Relaxed structures: BaAuIn3

In BaAuIn3, every In atom was replaced by Zn, Ga or Sn. Each began in the structure of BaAuIn3, and the atoms and the lattice relaxed within its symmetry.

BaAuIn3 (I4mm), relaxed in PBEsol (our DFT code):
{"group": "I4mm", "cell": {"a": 4.759, "c": 11.932}, "sites": [["Au", "2a", 0, 0, 0.6219], ["Ba", "2a", 0, 0, 0.0016], ["In", "2a", 0, 0, 0.395], ["In", "4b", 0, 0.5, 0.2446]]}

BaAuIn3 (I4mm), relaxed in optB86b-vdW (VASP):
{"group": "I4mm", "cell": {"a": 4.776, "c": 12.161}, "sites": [["Au", "2a", 0, 0, 0.6195], ["Ba", "2a", 0, 0, 0.0036], ["In", "2a", 0, 0, 0.3947], ["In", "4b", 0, 0.5, 0.245]]}

BaAuIn3 (I4mm), relaxed in r2SCAN-L (VASP):
{"group": "I4mm", "cell": {"a": 4.817, "c": 12.22}, "sites": [["Au", "2a", 0, 0, 0.6199], ["Ba", "2a", 0, 0, 0.0037], ["In", "2a", 0, 0, 0.3939], ["In", "4b", 0, 0.5, 0.2451]]}

BaAuIn3 (I4mm), relaxed in r2SCAN+rVV10 (our DFT code):
{"group": "I4mm", "cell": {"a": 4.776, "c": 11.987}, "sites": [["Au", "2a", 0, 0, 0.6218], ["Ba", "2a", 0, 0, 0.002], ["In", "2a", 0, 0, 0.3944], ["In", "4b", 0, 0.5, 0.2448]]}

BaAuIn3 (I4mm), relaxed in HSE06 (our DFT code):
{"group": "I4mm", "cell": {"a": 4.785, "c": 12.217}, "sites": [["Au", "2a", 0, 0, 0.6201], ["Ba", "2a", 0, 0, 0.0031], ["In", "2a", 0, 0, 0.3951], ["In", "4b", 0, 0.5, 0.2448]]}

BaAuIn3 (I4mm), relaxed in HISS (our DFT code):
{"group": "I4mm", "cell": {"a": 4.761, "c": 12.199}, "sites": [["Au", "2a", 0, 0, 0.6199], ["Ba", "2a", 0, 0, 0.003], ["In", "2a", 0, 0, 0.3948], ["In", "4b", 0, 0.5, 0.245]]}

BaAuZn3 (I4mm), relaxed in PBEsol (our DFT code):
{"group": "I4mm", "cell": {"a": 4.413, "c": 10.999}, "sites": [["Au", "2a", 0, 0, 0.6206], ["Ba", "2a", 0, 0, 0.0026], ["Zn", "2a", 0, 0, 0.3764], ["Zn", "4b", 0, 0.5, 0.2541]]}

BaAuZn3 (I4mm), relaxed in optB86b-vdW (VASP):
{"group": "I4mm", "cell": {"a": 4.444, "c": 11.2}, "sites": [["Au", "2a", 0, 0, 0.6194], ["Ba", "2a", 0, 0, 0.0029], ["Zn", "2a", 0, 0, 0.3769], ["Zn", "4b", 0, 0.5, 0.2543]]}

BaAuZn3 (I4mm), relaxed in r2SCAN+rVV10 (our DFT code):
{"group": "I4mm", "cell": {"a": 4.506, "c": 10.699}, "sites": [["Au", "2a", 0, 0, 0.6233], ["Ba", "2a", 0, 0, 0.0032], ["Zn", "2a", 0, 0, 0.3717], ["Zn", "4b", 0, 0.5, 0.2548]]}

BaAuZn3 (I4mm), relaxed in HSE06 (our DFT code) (doubtful: it relaxed to a cell whose proportions differ from the given one's by over 8%):
{"group": "I4mm", "cell": {"a": 4.73, "c": 10.314}, "sites": [["Au", "2a", 0, 0, 0.629], ["Ba", "2a", 0, 0, 0.0028], ["Zn", "2a", 0, 0, 0.372], ["Zn", "4b", 0, 0.5, 0.252]]}

BaAuZn3 (I4mm), relaxed in HISS (our DFT code) (doubtful: it relaxed to a cell whose proportions differ from the given one's by over 8%):
{"group": "I4mm", "cell": {"a": 4.725, "c": 10.266}, "sites": [["Au", "2a", 0, 0, 0.6295], ["Ba", "2a", 0, 0, 0.0028], ["Zn", "2a", 0, 0, 0.3714], ["Zn", "4b", 0, 0.5, 0.252]]}

BaAuGa3 (I4mm), relaxed in PBEsol (our DFT code):
{"group": "I4mm", "cell": {"a": 4.491, "c": 10.905}, "sites": [["Au", "2a", 0, 0, 0.6254], ["Ba", "2a", 0, 0, 0.9968], ["Ga", "2a", 0, 0, 0.3856], ["Ga", "4b", 0, 0.5, 0.25]]}

BaAuGa3 (I4mm), relaxed in optB86b-vdW (VASP):
{"group": "I4mm", "cell": {"a": 4.524, "c": 11.028}, "sites": [["Au", "2a", 0, 0, 0.6242], ["Ba", "2a", 0, 0, 0.9981], ["Ga", "2a", 0, 0, 0.3848], ["Ga", "4b", 0, 0.5, 0.2503]]}

BaAuGa3 (I4mm), relaxed in r2SCAN-L (VASP):
{"group": "I4mm", "cell": {"a": 4.553, "c": 11.09}, "sites": [["Au", "2a", 0, 0, 0.6247], ["Ba", "2a", 0, 0, 0.9987], ["Ga", "2a", 0, 0, 0.3831], ["Ga", "4b", 0, 0.5, 0.2507]]}

BaAuGa3 (I4mm), relaxed in r2SCAN+rVV10 (our DFT code):
{"group": "I4mm", "cell": {"a": 4.499, "c": 10.983}, "sites": [["Au", "2a", 0, 0, 0.6256], ["Ba", "2a", 0, 0, 0.9976], ["Ga", "2a", 0, 0, 0.3843], ["Ga", "4b", 0, 0.5, 0.2502]]}

BaAuGa3 (I4mm), relaxed in HSE06 (our DFT code):
{"group": "I4mm", "cell": {"a": 4.525, "c": 11.133}, "sites": [["Au", "2a", 0, 0, 0.6255], ["Ba", "2a", 0, 0, 0.9961], ["Ga", "2a", 0, 0, 0.3858], ["Ga", "4b", 0, 0.5, 0.2502]]}

BaAuGa3 (I4mm), relaxed in HISS (our DFT code):
{"group": "I4mm", "cell": {"a": 4.501, "c": 11.122}, "sites": [["Au", "2a", 0, 0, 0.6253], ["Ba", "2a", 0, 0, 0.9957], ["Ga", "2a", 0, 0, 0.3854], ["Ga", "4b", 0, 0.5, 0.2507]]}

BaAuSn3 (I4mm), relaxed in optB86b-vdW (VASP):
{"group": "I4mm", "cell": {"a": 5.057, "c": 11.137}, "sites": [["Au", "2a", 0, 0, 0.6358], ["Ba", "2a", 0, 0, 0.9926], ["Sn", "2a", 0, 0, 0.3921], ["Sn", "4b", 0, 0.5, 0.2437]]}

BaAuSn3 (I4mm), relaxed in r2SCAN+rVV10 (our DFT code):
{"group": "I4mm", "cell": {"a": 5.032, "c": 11.094}, "sites": [["Au", "2a", 0, 0, 0.6363], ["Ba", "2a", 0, 0, 0.9921], ["Sn", "2a", 0, 0, 0.392], ["Sn", "4b", 0, 0.5, 0.2437]]}

BaAuSn3 (I4mm), relaxed in HISS (our DFT code):
{"group": "I4mm", "cell": {"a": 5.02, "c": 11.194}, "sites": [["Au", "2a", 0, 0, 0.6347], ["Ba", "2a", 0, 0, 0.9917], ["Sn", "2a", 0, 0, 0.3917], ["Sn", "4b", 0, 0.5, 0.2448]]}
